Relaxed structures: CdZnSSe

The amount of Cl in CdZnSSe was varied, by putting it in place of one S atom (next to 4 Cd) in cells of 64 and 16 atoms. In each cell the atoms and the lattice relaxed.

CdZnSSe (P3m1), relaxed in r2SCAN:
{"group": "P3m1", "cell": {"a": 4.059, "c": 26.907}, "sites": [["Cd", "1a", 0, 0, 0.0001], ["Cd", "1c", "2/3", "1/3", 0.2601], ["Cd", "1c", "2/3", "1/3", 0.6201], ["Cd", "1c", "2/3", "1/3", 0.8714], ["S", "1a", 0, 0, 0.5855], ["S", "1b", "1/3", "2/3", 0.4745], ["S", "1c", "2/3", "1/3", 0.7145], ["S", "1c", "2/3", "1/3", 0.9651], ["Se", "1a", 0, 0, 0.0984], ["Se", "1b", "1/3", "2/3", 0.2185], ["Se", "1b", "1/3", "2/3", 0.8301], ["Se", "1c", "2/3", "1/3", 0.358], ["Zn", "1a", 0, 0, 0.4992], ["Zn", "1b", "1/3", "2/3", 0.1279], ["Zn", "1b", "1/3", "2/3", 0.3879], ["Zn", "1b", "1/3", "2/3", 0.7392]]}

CdZnSSe (P3m1), relaxed in PBEsol:
{"group": "P3m1", "cell": {"a": 4.03, "c": 26.693}, "sites": [["Cd", "1a", 0, 0, 0.9998], ["Cd", "1c", "2/3", "1/3", 0.2601], ["Cd", "1c", "2/3", "1/3", 0.6202], ["Cd", "1c", "2/3", "1/3", 0.8716], ["S", "1a", 0, 0, 0.5859], ["S", "1b", "1/3", "2/3", 0.4748], ["S", "1c", "2/3", "1/3", 0.7145], ["S", "1c", "2/3", "1/3", 0.9651], ["Se", "1a", 0, 0, 0.0981], ["Se", "1b", "1/3", "2/3", 0.2185], ["Se", "1b", "1/3", "2/3", 0.8302], ["Se", "1c", "2/3", "1/3", 0.3579], ["Zn", "1a", 0, 0, 0.4992], ["Zn", "1b", "1/3", "2/3", 0.1277], ["Zn", "1b", "1/3", "2/3", 0.388], ["Zn", "1b", "1/3", "2/3", 0.739]]}

CdZnSSe (P3m1), relaxed in r2SCAN+rVV10:
{"group": "P3m1", "cell": {"a": 4.038, "c": 26.811}, "sites": [["Cd", "1a", 0, 0, 0.0003], ["Cd", "1c", "2/3", "1/3", 0.2603], ["Cd", "1c", "2/3", "1/3", 0.6202], ["Cd", "1c", "2/3", "1/3", 0.8715], ["S", "1a", 0, 0, 0.5854], ["S", "1b", "1/3", "2/3", 0.4746], ["S", "1c", "2/3", "1/3", 0.7145], ["S", "1c", "2/3", "1/3", 0.965], ["Se", "1a", 0, 0, 0.0984], ["Se", "1b", "1/3", "2/3", 0.2185], ["Se", "1b", "1/3", "2/3", 0.8299], ["Se", "1c", "2/3", "1/3", 0.358], ["Zn", "1a", 0, 0, 0.499], ["Zn", "1b", "1/3", "2/3", 0.1279], ["Zn", "1b", "1/3", "2/3", 0.388], ["Zn", "1b", "1/3", "2/3", 0.739]]}

Cl substituting for S (next to 4 Cd) in CdZnSSe (P3m1), 6.25% Cl, relaxed in r2SCAN:
{"group": "P3m1", "cell": {"a": 8.138, "c": 27.039}, "sites": [["Cd", "1a", 0, 0, 0.2614], ["Cd", "1a", 0, 0, 0.6198], ["Cd", "1a", 0, 0, 0.8578], ["Cd", "1c", "2/3", "1/3", 0.0025], ["Cd", "3d", 0, 0.5, 0.2615], ["Cd", "3d", 0.0001, 0.5, 0.6188], ["Cd", "3d", 0.0055, 0.5028, 0.8713], ["Cd", "3d", 0.1753, 0.3506, 0.0032], ["Cl", "1a", 0, 0, 0.9611], ["S", "1a", 0, 0, 0.7143], ["S", "1b", "1/3", "2/3", 0.4748], ["S", "1c", "2/3", "1/3", 0.585], ["S", "3d", 0.0003, 0.5001, 0.7131], ["S", "3d", 0.1663, 0.3326, 0.5852], ["S", "3d", 0.3333, 0.1666, 0.4747], ["S", "3d", 0.5013, 0.0026, 0.965], ["Se", "1a", 0, 0, 0.3587], ["Se", "1b", "1/3", "2/3", 0.2199], ["Se", "1b", "1/3", "2/3", 0.8282], ["Se", "1c", "2/3", "1/3", 0.0999], ["Se", "3d", 0.0001, 0.5, 0.3588], ["Se", "3d", 0.166, 0.3321, 0.1], ["Se", "3d", 0.3334, 0.1667, 0.2199], ["Se", "3d", 0.3441, 0.172, 0.8286], ["Zn", "1b", "1/3", "2/3", 0.13], ["Zn", "1b", "1/3", "2/3", 0.3888], ["Zn", "1b", "1/3", "2/3", 0.7365], ["Zn", "1c", "2/3", "1/3", 0.4989], ["Zn", "3d", 0.1665, 0.333, 0.4991], ["Zn", "3d", 0.3333, 0.1666, 0.3886], ["Zn", "3d", 0.3347, 0.1674, 0.13], ["Zn", "3d", 0.3353, 0.1677, 0.7369]]}

Cl substituting for S (next to 4 Cd) in CdZnSSe (P3m1), 6.25% Cl, relaxed in PBEsol:
{"group": "P3m1", "cell": {"a": 8.084, "c": 26.794}, "sites": [["Cd", "1a", 0, 0, 0.2614], ["Cd", "1a", 0, 0, 0.6198], ["Cd", "1a", 0, 0, 0.8577], ["Cd", "1c", "2/3", "1/3", 0.0023], ["Cd", "3d", 0.0001, 0.5, 0.6189], ["Cd", "3d", 0.0061, 0.503, 0.8715], ["Cd", "3d", 0.1756, 0.3513, 0.0029], ["Cd", "3d", 0.5, 0, 0.2614], ["Cl", "1a", 0, 0, 0.9622], ["S", "1a", 0, 0, 0.7146], ["S", "1b", "1/3", "2/3", 0.4752], ["S", "1c", "2/3", "1/3", 0.5855], ["S", "3d", 0.0003, 0.5002, 0.7134], ["S", "3d", 0.1663, 0.3326, 0.5856], ["S", "3d", 0.3333, 0.1667, 0.475], ["S", "3d", 0.5015, 0.003, 0.965], ["Se", "1a", 0, 0, 0.3586], ["Se", "1b", "1/3", "2/3", 0.2196], ["Se", "1b", "1/3", "2/3", 0.8283], ["Se", "1c", "2/3", "1/3", 0.0996], ["Se", "3d", 0.0001, 0.5, 0.3587], ["Se", "3d", 0.166, 0.3321, 0.0996], ["Se", "3d", 0.3333, 0.1666, 0.2197], ["Se", "3d", 0.3447, 0.1724, 0.829], ["Zn", "1b", "1/3", "2/3", 0.1295], ["Zn", "1b", "1/3", "2/3", 0.3887], ["Zn", "1b", "1/3", "2/3", 0.736], ["Zn", "1c", "2/3", "1/3", 0.4989], ["Zn", "3d", 0.1665, 0.3331, 0.499], ["Zn", "3d", 0.3333, 0.1667, 0.3885], ["Zn", "3d", 0.3347, 0.1674, 0.1296], ["Zn", "3d", 0.3352, 0.1676, 0.7366]]}

Cl substituting for S (next to 4 Cd) in CdZnSSe (P3m1), 6.25% Cl, relaxed in r2SCAN+rVV10:
{"group": "P3m1", "cell": {"a": 8.091, "c": 26.946}, "sites": [["Cd", "1a", 0, 0, 0.2617], ["Cd", "1a", 0, 0, 0.62], ["Cd", "1a", 0, 0, 0.8579], ["Cd", "1c", "2/3", "1/3", 0.0027], ["Cd", "3d", 0.0001, 0.5, 0.6189], ["Cd", "3d", 0.0002, 0.5001, 0.2617], ["Cd", "3d", 0.0058, 0.5029, 0.8716], ["Cd", "3d", 0.1742, 0.3485, 0.0031], ["Cl", "1a", 0, 0, 0.9601], ["S", "1a", 0, 0, 0.7144], ["S", "1b", "1/3", "2/3", 0.4749], ["S", "1c", "2/3", "1/3", 0.5848], ["S", "3d", 0.0003, 0.5001, 0.7131], ["S", "3d", 0.1663, 0.3325, 0.5851], ["S", "3d", 0.3333, 0.1666, 0.4747], ["S", "3d", 0.5012, 0.0025, 0.965], ["Se", "1a", 0, 0, 0.3588], ["Se", "1b", "1/3", "2/3", 0.2197], ["Se", "1b", "1/3", "2/3", 0.8279], ["Se", "1c", "2/3", "1/3", 0.0999], ["Se", "3d", 0.0001, 0.5, 0.3589], ["Se", "3d", 0.166, 0.332, 0.1], ["Se", "3d", 0.3334, 0.1667, 0.2198], ["Se", "3d", 0.3447, 0.1723, 0.8284], ["Zn", "1b", "1/3", "2/3", 0.1299], ["Zn", "1b", "1/3", "2/3", 0.3888], ["Zn", "1b", "1/3", "2/3", 0.7363], ["Zn", "1c", "2/3", "1/3", 0.4988], ["Zn", "3d", 0.1665, 0.333, 0.499], ["Zn", "3d", 0.3333, 0.1666, 0.3887], ["Zn", "3d", 0.3346, 0.1673, 0.1301], ["Zn", "3d", 0.3353, 0.1677, 0.7368]]}

Cl substituting for S (next to 4 Cd) in CdZnSSe (P3m1), 25% Cl, spin-polarized, relaxed in r2SCAN:
16
Lattice="4.0414 0 0 -2.0207 3.4999 0 0 0 27.966" pbc="T T T"
Cd 0 0 0.351
Se 0 0 3.125
Zn 0 2.333 3.93
Se 0 2.333 6.382
Cd 2.021 1.167 7.505
Se 2.021 1.167 10.152
Zn 0 2.333 10.956
S 0 2.333 13.297
Zn 0 0 13.952
S 0 0 16.289
Cd 2.021 1.167 17.217
S 2.021 1.167 19.77
Zn 0 2.333 20.426
Se 0 2.333 22.887
Cd 2.021 1.167 23.989
Cl 2.021 1.167 26.519

Cl substituting for S (next to 4 Cd) in CdZnSSe (P3m1), 25% Cl, spin-polarized, relaxed in PBEsol:
16
Lattice="4.0184 0 0 -2.0092 3.4801 0 0 0 27.6345" pbc="T T T"
Cd 0 0 0.318
Se 0 0 3.045
Zn 0 2.32 3.847
Se 0 2.32 6.282
Cd 2.009 1.16 7.396
Se 2.009 1.16 10.016
Zn 0 2.32 10.817
S 0 2.32 13.143
Zn 0 0 13.788
S 0 0 16.111
Cd 2.009 1.16 17.023
S 2.009 1.16 19.555
Zn 0 2.32 20.189
Se 0 2.32 22.648
Cd 2.009 1.16 23.734
Cl 2.009 1.16 26.264

Cl substituting for S (next to 4 Cd) in CdZnSSe (P3m1), 25% Cl, spin-polarized, relaxed in r2SCAN+rVV10:
16
Lattice="4.0171 0 0 -2.0085 3.4789 0 0 0 27.8634" pbc="T T T"
Cd 0 0 0.35
Se 0 0 3.105
Zn 0 2.319 3.91
Se 0 2.319 6.35
Cd 2.009 1.16 7.481
Se 2.009 1.16 10.112
Zn 0 2.319 10.916
S 0 2.319 13.248
Zn 0 0 13.897
S 0 0 16.226
Cd 2.009 1.16 17.159
S 2.009 1.16 19.7
Zn 0 2.319 20.35
Se 0 2.319 22.802
Cd 2.009 1.16 23.913
Cl 2.009 1.16 26.432
